In3Ga2As2Bi3 (R3m)

This crystal was built from In3Ga2As2Sb3 (R3m; itself made from InSb by substitution) by replacing Sb by Bi.

Structure relaxed by r2SCAN in our DFT code. Relaxed separately: PBEsol (our DFT code).

Computing times, on virtual CPUs of a shared AMD EPYC server
Method | k-points | One run
r2SCAN (our DFT code) | 7×7×7 | 1.8 min on 2 CPUs
PBEsol (our DFT code) | 7×7×7 | 2 min on 1 CPU
r2SCAN+SOC (our DFT code) | 7×7×7 | 3.2 min on 4 CPUs
TASK (VASP) | 7×7×7 | not given
HISS (our DFT code) | 4×4×4 | 83 s on 4 CPUs
HSE06 (VASP) | 4×4×4 | not given
One run is the wall time to compute the 10-atom cell from scratch, at fixed geometry with those k-points, plus any analysis of its bands, orbitals and charges, which differs between methods. Semilocal runs correct the energies, forces and stresses of HSE06 (VASP) for a coarse k-mesh, and a single run's time leaves them out.

For the thermal conductivity, force constants were fitted to randomly displaced supercells, with k-meshes of their own, for the phonons' Boltzmann equation with three-phonon, four-phonon and isotope scattering. The crystal is perfect, ordered and at its 0 K volume, and conduction and scattering by electrons are left out. With r2SCAN or PBEsol, half of about 90 measured crystals came within a fifth and nine in ten within a factor of 2, not counting the softest and most anharmonic, for which no value is given. Where a gap was too narrow for Born charges, long-range dipole forces are left out, which in tests changed a value by up to about 10%. A random alloy can conduct several times less than an ordered one, and tens of times less if its masses differ widely. A learned potential lacks long-range dipole forces, and is typically 10 to 25% from DFT. A review of the runs doubts the mean lattice thermal conductivity at 300 K from PBEsol (our DFT code), as the k-mesh, or the interpolation on it, may be too coarse.

The crystal is trigonal (R3m). Its primitive cell in extended XYZ format, in Å:
10
Lattice="2.2395 3.8789 0 -2.2395 3.8789 0 0 -2.5859 18.3124" pbc="T T T"
Ga 0 2.586 14.5
Ga 0 5.172 7.389
As 0 2.586 12.033
As 0 2.586 0.826
In 0 0 0.014
In 0 0 11.239
In 0 2.586 3.465
Bi 0 5.172 15.407
Bi 0 0 8.302
Bi 0 5.172 4.652

Formation energy (eV/atom): r2SCAN gives −0.155, PBEsol gives −0.022
Volume per atom (Å³): r2SCAN gives 31.82, PBEsol gives 31.43
Mean lattice thermal conductivity at 300 K (W/(m K)): r2SCAN gives 4.9, PBEsol gives 2.3
Bulk modulus (GPa): PBEsol gives 44

It has no band gap in r2SCAN.

At 0 K, r2SCAN finds no imaginary vibration at the zone centre.